Relaxed structures: Pd3Au8

In Pd3Au8, one Au atom in 24 (site 3 of 4) was replaced by Ag, Cd or Hg. All runs used one cell of 33 atoms, in which the atoms and the lattice relaxed.

Pd3Au8 (C2/m), relaxed in HSE06:
{"group": "C2/m", "cell": {"a": 9.056, "b": 4.105, "c": 10.272, "beta": 104.82}, "sites": [["Au", "4i", 0.0469, 0.5, 0.8173], ["Au", "4i", 0.1346, 0.5, 0.4552], ["Au", "4i", 0.1797, 0, 0.2733], ["Au", "4i", 0.2266, 0.5, 0.091], ["Pd", "2a", 0, 0, 0], ["Pd", "4i", 0.0928, 0, 0.6357]]}

Ag substituting for Au (site 3 of 4) in Pd3Au8 (C2/m), 1 in 24, relaxed in r2SCAN:
33
Lattice="4.5215 6.146 0.0309 -4.5215 6.146 -0.0309 -2.7345 0 9.9187" pbc="T T T"
Pd -0.001 4.098 0.001
Pd -0.001 8.194 0.001
Au -2.721 4.097 0.885
Au 1.8 6.146 0.925
Au -2.721 8.195 0.885
Au -0.92 2.044 1.807
Au -0.926 6.146 1.814
Au -0.92 10.248 1.807
Au 0.88 4.097 2.725
Au -3.638 6.146 2.696
Au 0.88 8.195 2.725
Pd -1.833 4.097 3.605
Pd 2.697 6.146 3.648
Pd -1.833 8.195 3.605
Au -0.024 2.043 4.527
Au -0.038 6.146 4.526
Au -0.024 10.249 4.527
Au -2.706 2.055 5.394
Ag -2.71 6.146 5.397
Au -2.706 10.237 5.394
Pd -0.897 4.092 6.309
Pd -5.434 6.146 6.282
Pd -0.897 8.2 6.309
Au -3.609 4.107 7.194
Au 0.895 6.146 7.221
Au -3.609 8.185 7.194
Au -1.814 2.05 8.109
Au -1.813 6.146 8.108
Au -1.814 10.242 8.109
Au -0.016 4.099 9.033
Au -4.533 6.146 8.998
Au -0.016 8.193 9.033
Pd 1.786 6.146 9.94

Ag substituting for Au (site 3 of 4) in Pd3Au8 (C2/m), 1 in 24, relaxed in PBEsol:
33
Lattice="4.4757 6.0969 0.0264 -4.4757 6.0969 -0.0264 -2.7159 0 9.81" pbc="T T T"
Pd -0.001 4.065 0.001
Pd -0.001 8.129 0.001
Au -2.693 4.064 0.879
Au 1.782 6.097 0.911
Au -2.693 8.13 0.879
Au -0.911 2.028 1.788
Au -0.916 6.097 1.793
Au -0.911 10.166 1.788
Au 0.872 4.064 2.692
Au -3.6 6.097 2.668
Au 0.872 8.129 2.692
Pd -1.813 4.064 3.57
Pd 2.667 6.097 3.605
Pd -1.813 8.13 3.57
Au -0.025 2.026 4.475
Au -0.039 6.097 4.475
Au -0.025 10.167 4.475
Au -2.686 2.038 5.337
Ag -2.69 6.097 5.34
Au -2.686 10.156 5.337
Pd -0.899 4.06 6.237
Pd -5.386 6.097 6.213
Pd -0.899 8.133 6.237
Au -3.583 4.073 7.117
Au 0.879 6.097 7.141
Au -3.583 8.121 7.117
Au -1.804 2.033 8.02
Au -1.803 6.097 8.018
Au -1.804 10.16 8.02
Au -0.024 4.065 8.931
Au -4.497 6.097 8.901
Au -0.024 8.128 8.931
Pd 1.76 6.097 9.83

Ag substituting for Au (site 3 of 4) in Pd3Au8 (C2/m), 1 in 24, relaxed in HSE06:
33
Lattice="4.5282 6.153 0.0393 -4.5282 6.153 -0.0393 -2.7202 0 9.9136" pbc="T T T"
Pd -0.001 4.102 0.001
Pd -0.001 8.204 0.001
Au -2.723 4.101 0.879
Au 1.804 6.153 0.927
Au -2.723 8.205 0.879
Au -0.918 2.046 1.806
Au -0.925 6.153 1.814
Au -0.918 10.26 1.806
Au 0.886 4.102 2.725
Au -3.641 6.153 2.685
Au 0.886 8.204 2.725
Pd -1.83 4.1 3.598
Pd -1.83 8.206 3.598
Pd 2.706 6.153 3.65
Au -0.016 2.048 4.525
Au -0.022 6.153 4.523
Au -0.016 10.258 4.525
Au -2.702 2.058 5.39
Ag -2.704 6.153 5.392
Au -2.702 10.249 5.39
Pd -0.886 4.097 6.311
Pd -5.428 6.153 6.274
Pd -0.886 8.209 6.311
Au -3.601 4.109 7.19
Au 0.912 6.153 7.224
Au -3.601 8.197 7.19
Au -1.801 2.052 8.104
Au -1.8 6.153 8.107
Au -1.801 10.254 8.104
Au 0.001 4.104 9.034
Au -4.523 6.153 8.991
Au 0.001 8.202 9.034
Pd 1.807 6.153 9.944

Cd substituting for Au (site 3 of 4) in Pd3Au8 (C2/m), 1 in 24, relaxed in r2SCAN:
33
Lattice="4.5287 6.1499 0.0434 -4.5287 6.1499 -0.0434 -2.7112 0 9.9204" pbc="T T T"
Pd -0.002 4.099 0.005
Pd -0.002 8.201 0.005
Au -2.724 4.098 0.875
Au 1.807 6.15 0.941
Au -2.724 8.201 0.875
Au -0.916 2.047 1.802
Au -0.921 6.15 1.809
Au -0.916 10.253 1.802
Au 0.893 4.097 2.729
Au -3.645 6.15 2.672
Au 0.893 8.203 2.729
Pd -1.83 4.11 3.601
Pd -1.83 8.189 3.601
Pd 2.72 6.15 3.659
Au -0.018 2.059 4.528
Au 0.001 6.15 4.521
Au -0.018 10.241 4.528
Au -2.693 2.059 5.394
Cd -2.684 6.15 5.387
Au -2.693 10.24 5.394
Pd -0.887 4.109 6.316
Pd -5.411 6.15 6.266
Pd -0.887 8.191 6.316
Au -3.6 4.103 7.198
Au 0.919 6.15 7.231
Au -3.6 8.196 7.198
Au -1.797 2.052 8.111
Au -1.795 6.15 8.133
Au -1.797 10.248 8.111
Au 0.006 4.103 9.045
Au -4.521 6.15 8.995
Au 0.006 8.197 9.045
Pd 1.813 6.15 9.948

Cd substituting for Au (site 3 of 4) in Pd3Au8 (C2/m), 1 in 24, relaxed in PBEsol:
33
Lattice="4.4811 6.0957 0.0324 -4.4811 6.0957 -0.0324 -2.706 0 9.8311" pbc="T T T"
Pd -0.003 4.063 0.005
Pd -0.003 8.128 0.005
Au -2.696 4.063 0.873
Au 1.787 6.096 0.926
Au -2.696 8.129 0.873
Au -0.908 2.03 1.787
Au -0.913 6.096 1.794
Au -0.908 10.162 1.787
Au 0.881 4.061 2.698
Au -3.609 6.096 2.653
Au 0.881 8.13 2.698
Pd -1.814 4.07 3.572
Pd 2.685 6.096 3.619
Pd -1.814 8.121 3.572
Au -0.026 2.04 4.482
Au -0.006 6.096 4.477
Au -0.026 10.152 4.482
Au -2.68 2.041 5.349
Cd -2.672 6.096 5.343
Au -2.68 10.151 5.349
Pd -5.376 6.096 6.217
Pd -0.894 4.069 6.255
Pd -0.894 8.123 6.255
Au -3.584 4.066 7.139
Au -3.584 8.125 7.139
Au 0.889 6.096 7.161
Au -1.8 2.033 8.039
Au -1.8 10.158 8.039
Au -1.797 6.096 8.058
Au -4.495 6.096 8.918
Au -0.016 4.066 8.958
Au -0.016 8.125 8.958
Pd 1.771 6.096 9.85

Cd substituting for Au (site 3 of 4) in Pd3Au8 (C2/m), 1 in 24, relaxed in HSE06:
33
Lattice="4.5354 6.161 0.0505 -4.5354 6.161 -0.0505 -2.6995 0 9.9092" pbc="T T T"
Pd -0.003 4.106 0.005
Pd -0.003 8.216 0.005
Au -2.726 4.106 0.869
Au 1.811 6.161 0.942
Au -2.726 8.216 0.869
Au -0.915 2.052 1.801
Au -0.92 6.161 1.806
Au -0.915 10.27 1.801
Au 0.898 4.104 2.726
Au -3.65 6.161 2.66
Au 0.898 8.218 2.726
Pd -1.83 4.12 3.594
Pd -1.83 8.202 3.594
Pd 2.728 6.161 3.657
Au -0.012 2.066 4.523
Au 0.017 6.161 4.516
Au -0.012 10.256 4.523
Au -2.69 2.063 5.387
Cd -2.677 6.161 5.379
Au -2.69 10.259 5.387
Pd -0.878 4.119 6.313
Pd -5.401 6.161 6.254
Pd -0.878 8.203 6.313
Au -3.595 4.106 7.191
Au 0.935 6.161 7.229
Au -3.595 8.216 7.191
Au -1.786 2.055 8.102
Au -1.785 6.161 8.127
Au -1.786 10.267 8.102
Au 0.02 4.111 9.04
Au -4.513 6.161 8.982
Au 0.02 8.211 9.04
Pd 1.832 6.161 9.946

Hg substituting for Au (site 3 of 4) in Pd3Au8 (C2/m), 1 in 24, relaxed in r2SCAN:
33
Lattice="4.5306 6.1561 0.0447 -4.5306 6.1561 -0.0447 -2.7096 0 9.9276" pbc="T T T"
Pd -0.003 4.102 0.008
Pd -0.003 8.21 0.008
Au -2.725 4.104 0.873
Au 1.809 6.156 0.942
Au -2.725 8.209 0.873
Au -0.919 2.054 1.803
Au -0.921 6.156 1.807
Au -0.919 10.258 1.803
Au 0.894 4.102 2.728
Au -3.656 6.156 2.656
Au 0.894 8.21 2.728
Pd -1.831 4.111 3.597
Pd -1.831 8.201 3.597
Pd 2.721 6.156 3.659
Au -0.025 2.072 4.526
Au 0.025 6.156 4.521
Au -0.025 10.24 4.526
Au -2.692 2.061 5.399
Hg -2.676 6.156 5.387
Au -2.692 10.251 5.399
Pd -0.882 4.111 6.326
Pd -5.406 6.156 6.268
Pd -0.882 8.201 6.326
Au -3.605 4.094 7.214
Au 0.929 6.156 7.24
Au -3.605 8.218 7.214
Au -1.795 2.051 8.12
Au -1.795 10.261 8.12
Au -1.792 6.156 8.153
Au -4.52 6.156 9.001
Au 0.008 4.108 9.054
Au 0.008 8.204 9.054
Pd 1.815 6.156 9.959

Hg substituting for Au (site 3 of 4) in Pd3Au8 (C2/m), 1 in 24, relaxed in PBEsol:
33
Lattice="4.4827 6.0997 0.0325 -4.4827 6.0997 -0.0325 -2.7067 0 9.8396" pbc="T T T"
Pd -0.003 4.065 0.007
Pd -0.003 8.134 0.007
Au -2.698 4.066 0.872
Au 1.788 6.1 0.927
Au -2.698 8.133 0.872
Au -0.911 2.035 1.788
Au -0.913 6.1 1.793
Au -0.911 10.165 1.788
Au -3.617 6.1 2.642
Au 0.882 4.065 2.698
Au 0.882 8.135 2.698
Pd -1.814 4.07 3.57
Pd 2.686 6.1 3.618
Pd -1.814 8.129 3.57
Au -0.033 2.05 4.482
Au 0.012 6.1 4.477
Au -0.033 10.15 4.482
Hg -2.667 6.1 5.344
Au -2.68 2.042 5.355
Au -2.68 10.158 5.355
Pd -5.375 6.1 6.222
Pd -0.892 4.071 6.264
Pd -0.892 8.129 6.264
Au -3.59 4.058 7.154
Au 0.895 6.1 7.17
Au -3.59 8.141 7.154
Au -1.8 2.033 8.047
Au -1.8 10.167 8.047
Au -1.797 6.1 8.076
Au -4.497 6.1 8.928
Au -0.016 4.07 8.967
Au -0.016 8.13 8.967
Pd 1.77 6.1 9.86

Hg substituting for Au (site 3 of 4) in Pd3Au8 (C2/m), 1 in 24, relaxed in HSE06:
33
Lattice="4.5369 6.1658 0.0513 -4.5369 6.1658 -0.0513 -2.6987 0 9.915" pbc="T T T"
Pd -0.003 4.109 0.007
Pd -0.003 8.223 0.007
Au -2.728 4.11 0.868
Au 1.813 6.166 0.942
Au -2.728 8.222 0.868
Au -0.918 2.058 1.802
Au -0.919 6.166 1.804
Au -0.918 10.273 1.802
Au 0.898 4.108 2.726
Au -3.658 6.166 2.65
Au 0.898 8.224 2.726
Pd -1.83 4.12 3.592
Pd -1.83 8.212 3.592
Pd 2.727 6.166 3.655
Au -0.016 2.075 4.522
Au 0.034 6.166 4.516
Au -0.016 10.257 4.522
Au -2.69 2.063 5.39
Hg -2.672 6.166 5.379
Au -2.69 10.269 5.39
Pd -0.875 4.121 6.32
Pd -5.399 6.166 6.256
Pd -0.875 8.211 6.32
Au -3.599 4.099 7.202
Au 0.944 6.166 7.237
Au -3.599 8.232 7.202
Au -1.786 2.055 8.109
Au -1.782 6.166 8.14
Au -1.786 10.277 8.109
Au 0.022 4.114 9.047
Au -4.514 6.166 8.988
Au 0.022 8.217 9.047
Pd 1.832 6.166 9.955
